Computed properties of Sn2MnReO6 (Fm-3m)

This crystal was built from Pb2MnReO6 (Fm-3m) by replacing Pb by Sn.

How was it computed?
Structure relaxed by PBEsol in the program VASP. Relaxed separately: the machine-learned potential CHGNet 0.3.0.

Computing times, on virtual CPUs of a shared AMD EPYC server
Method | k-points | One run
PBEsol (VASP) | 7×7×7 | 3 min on 2 CPUs
r2SCAN-L (VASP) | 7×7×7 | 19 min on 2 CPUs
r2SCAN (VASP) | 7×7×7 | 2.6 min on 8 CPUs
CHGNet 0.3.0 | n/a | under 1 s on 1 CPU
One run is the wall time to compute the 10-atom cell from scratch, at fixed geometry with those k-points, plus any analysis of its bands, orbitals and charges, which differs between methods.

A machine-learned potential finds that this structure, once disturbed, distorts and gains at least 119 meV per atom. PBEsol often misses the gap of magnetic compounds like this one. Bulk Sn2MnReO6 was computed with parallel spins. At its relaxed geometry under PBEsol, one antiparallel start ends about 75 meV per magnetic atom higher, and no other order was tried.

What does the calculation predict?
Volume per atom (Å³): CHGNet 0.3.0 gives 13.63

The hybrid HSE06 in the program VASP has no result, as it failed a test of convergence.

What is known of its stability?
At 0 K, CHGNet 0.3.0 finds it unstable, with imaginary vibration at the zone centre (down to 206i cm⁻¹).

Where are the atoms?
Cubic, Fm-3m (No. 225), with a = 7.810 Å
O 24e (0, 0, 0.250)
Mn 4a (0, 0, 0)
Re 4b (0, 0, 1/2)
Sn 8c (1/4, 1/4, 1/4)